Relaxed structures: SnGe

Biaxial strain was applied to SnGe in the (010) plane. Positive strain is tensile. Indices refer to the conventional cell of the ordered crystal (Imm2). The atoms and the rest of the lattice relaxed, so that the only stress is the imposed one.

SnGe (Imm2), relaxed in PBE:
{"group": "Imm2", "cell": {"a": 4.385, "b": 4.399, "c": 31.235}, "sites": [["Ge", "2a", 0, 0, 0.4973], ["Ge", "2a", 0, 0, 0.6973], ["Ge", "2a", 0, 0, 0.9105], ["Ge", "2b", 0, 0.5, 0.0408], ["Ge", "2b", 0, 0.5, 0.454], ["Sn", "2a", 0, 0, 0.0904], ["Sn", "2a", 0, 0, 0.3039], ["Sn", "2b", 0, 0.5, 0.2473], ["Sn", "2b", 0, 0.5, 0.6477], ["Sn", "2b", 0, 0.5, 0.8607]]}

SnGe (Imm2), -1% biaxial strain in the (010) plane, relaxed in r2SCAN:
{"group": "Imm2", "cell": {"a": 4.278, "b": 4.368, "c": 30.474}, "sites": [["Ge", "2a", 0, 0, 0.497], ["Ge", "2a", 0, 0, 0.697], ["Ge", "2a", 0, 0, 0.9103], ["Ge", "2b", 0, 0.5, 0.041], ["Ge", "2b", 0, 0.5, 0.4543], ["Sn", "2a", 0, 0, 0.09], ["Sn", "2a", 0, 0, 0.3036], ["Sn", "2b", 0, 0.5, 0.2476], ["Sn", "2b", 0, 0.5, 0.648], ["Sn", "2b", 0, 0.5, 0.8612]]}

SnGe (Imm2), -1% biaxial strain in the (010) plane, relaxed in PBE:
{"group": "Imm2", "cell": {"a": 4.343, "b": 4.434, "c": 30.911}, "sites": [["Ge", "2a", 0, 0, 0.497], ["Ge", "2a", 0, 0, 0.6969], ["Ge", "2a", 0, 0, 0.9103], ["Ge", "2b", 0, 0.5, 0.041], ["Ge", "2b", 0, 0.5, 0.4543], ["Sn", "2a", 0, 0, 0.09], ["Sn", "2a", 0, 0, 0.3036], ["Sn", "2b", 0, 0.5, 0.2477], ["Sn", "2b", 0, 0.5, 0.6481], ["Sn", "2b", 0, 0.5, 0.8612]]}

SnGe (Imm2), +1% biaxial strain in the (010) plane, relaxed in r2SCAN:
{"group": "Imm2", "cell": {"a": 4.31, "b": 4.364, "c": 31.09}, "sites": [["Ge", "2a", 0, 0, 0.0894], ["Ge", "2a", 0, 0, 0.3025], ["Ge", "2a", 0, 0, 0.5024], ["Ge", "2b", 0, 0.5, 0.0462], ["Ge", "2b", 0, 0.5, 0.4592], ["Sn", "2a", 0, 0, 0.6958], ["Sn", "2a", 0, 0, 0.9091], ["Sn", "2b", 0, 0.5, 0.253], ["Sn", "2b", 0, 0.5, 0.6397], ["Sn", "2b", 0, 0.5, 0.8526]]}

SnGe (Imm2), +1% biaxial strain in the (010) plane, relaxed in PBE:
{"group": "Imm2", "cell": {"a": 4.365, "b": 4.431, "c": 31.535}, "sites": [["Ge", "2a", 0, 0, 0.0892], ["Ge", "2a", 0, 0, 0.3025], ["Ge", "2a", 0, 0, 0.5024], ["Ge", "2b", 0, 0.5, 0.0463], ["Ge", "2b", 0, 0.5, 0.4594], ["Sn", "2a", 0, 0, 0.6957], ["Sn", "2a", 0, 0, 0.9092], ["Sn", "2b", 0, 0.5, 0.2531], ["Sn", "2b", 0, 0.5, 0.6396], ["Sn", "2b", 0, 0.5, 0.8527]]}

SnGe (Imm2), +2% biaxial strain in the (010) plane, relaxed in r2SCAN:
{"group": "Imm2", "cell": {"a": 4.28, "b": 4.408, "c": 31.397}, "sites": [["Ge", "2a", 0, 0, 0.0892], ["Ge", "2a", 0, 0, 0.3022], ["Ge", "2a", 0, 0, 0.5022], ["Ge", "2b", 0, 0.5, 0.0464], ["Ge", "2b", 0, 0.5, 0.4594], ["Sn", "2a", 0, 0, 0.6955], ["Sn", "2a", 0, 0, 0.9088], ["Sn", "2b", 0, 0.5, 0.2534], ["Sn", "2b", 0, 0.5, 0.64], ["Sn", "2b", 0, 0.5, 0.8529]]}

SnGe (Imm2), +2% biaxial strain in the (010) plane, relaxed in PBE:
{"group": "Imm2", "cell": {"a": 4.33, "b": 4.474, "c": 31.847}, "sites": [["Ge", "2a", 0, 0, 0.0889], ["Ge", "2a", 0, 0, 0.3023], ["Ge", "2a", 0, 0, 0.5021], ["Ge", "2b", 0, 0.5, 0.0464], ["Ge", "2b", 0, 0.5, 0.4596], ["Sn", "2a", 0, 0, 0.6951], ["Sn", "2a", 0, 0, 0.909], ["Sn", "2b", 0, 0.5, 0.2537], ["Sn", "2b", 0, 0.5, 0.6398], ["Sn", "2b", 0, 0.5, 0.8532]]}

SnGe (Imm2), +2% biaxial strain in the (010) plane, other dimensions held, relaxed in r2SCAN:
{"group": "Imm2", "cell": {"a": 4.34, "b": 4.408, "c": 31.397}, "sites": [["Ge", "2a", 0, 0, 0.0895], ["Ge", "2a", 0, 0, 0.3024], ["Ge", "2a", 0, 0, 0.5023], ["Ge", "2b", 0, 0.5, 0.0463], ["Ge", "2b", 0, 0.5, 0.4591], ["Sn", "2a", 0, 0, 0.6958], ["Sn", "2a", 0, 0, 0.909], ["Sn", "2b", 0, 0.5, 0.2531], ["Sn", "2b", 0, 0.5, 0.6398], ["Sn", "2b", 0, 0.5, 0.8526]]}

SnGe (Imm2), +2% biaxial strain in the (010) plane, other dimensions held, relaxed in PBE:
{"group": "Imm2", "cell": {"a": 4.397, "b": 4.474, "c": 31.847}, "sites": [["Ge", "2a", 0, 0, 0.0893], ["Ge", "2a", 0, 0, 0.3024], ["Ge", "2a", 0, 0, 0.5023], ["Ge", "2b", 0, 0.5, 0.0463], ["Ge", "2b", 0, 0.5, 0.4593], ["Sn", "2a", 0, 0, 0.6956], ["Sn", "2a", 0, 0, 0.9091], ["Sn", "2b", 0, 0.5, 0.2532], ["Sn", "2b", 0, 0.5, 0.6398], ["Sn", "2b", 0, 0.5, 0.8527]]}
